Relaxed structures: W2MoReS8

In W2MoReS8, one W atom in 4 (site 1 of 2) was replaced by Nb or Ta. All runs used one cell of 24 atoms, in which the atoms and the lattice relaxed.

W2MoReS8 (Pmm2), relaxed in PBE+D3(BJ) (GPAW):
{"group": "Pmm2", "cell": {"a": 3.141, "b": 12.064, "c": 5.448}, "sites": [["Mo", "1c", 0.5, 0, 0.1672], ["Re", "1d", 0.5, 0.5, 0.8501], ["S", "2g", 0, 0.1306, 0.3334], ["S", "2g", 0, 0.3735, 0.6657], ["S", "2h", 0.5, 0.1305, 0.833], ["S", "2h", 0.5, 0.3652, 0.168], ["W", "1a", 0, 0, 0.6655], ["W", "1b", 0, 0.5, 0.317]]}

Nb substituting for W (site 1 of 2) in W2MoReS8 (Pmm2), 1 in 4, relaxed in PBE+D3(BJ) (GPAW):
{"group": "Amm2", "cell": {"a": 12.091, "b": 6.321, "c": 10.886}, "sites": [["Mo", "4d", 0, 0.2499, 0.4162], ["Nb", "2b", 0.5, 0, 0.3316], ["Re", "4e", 0.5, 0.2332, 0.5851], ["S", "4c", 0.1299, 0, 0.8336], ["S", "4c", 0.1302, 0, 0.3334], ["S", "4c", 0.366, 0, 0.6699], ["S", "4c", 0.3726, 0, 0.1579], ["S", "8f", 0.1298, 0.2499, 0.5836], ["S", "8f", 0.3694, 0.2477, 0.9186], ["W", "2a", 0, 0, 0.1672], ["W", "2a", 0, 0, 0.6673], ["W", "2b", 0.5, 0, 0.8327]]}

Ta substituting for W (site 1 of 2) in W2MoReS8 (Pmm2), 1 in 4, relaxed in PBE+D3(BJ) (GPAW):
{"group": "Amm2", "cell": {"a": 12.102, "b": 6.323, "c": 10.887}, "sites": [["Mo", "4d", 0, 0.2499, 0.5839], ["Re", "4e", 0.5, 0.2326, 0.4143], ["S", "4c", 0.1298, 0, 0.1664], ["S", "4c", 0.13, 0, 0.6667], ["S", "4c", 0.3656, 0, 0.33], ["S", "4c", 0.3724, 0, 0.842], ["S", "8f", 0.1297, 0.2499, 0.4165], ["S", "8f", 0.3696, 0.2477, 0.0813], ["Ta", "2b", 0.5, 0, 0.6686], ["W", "2a", 0, 0, 0.3328], ["W", "2a", 0, 0, 0.8329], ["W", "2b", 0.5, 0, 0.1678]]}
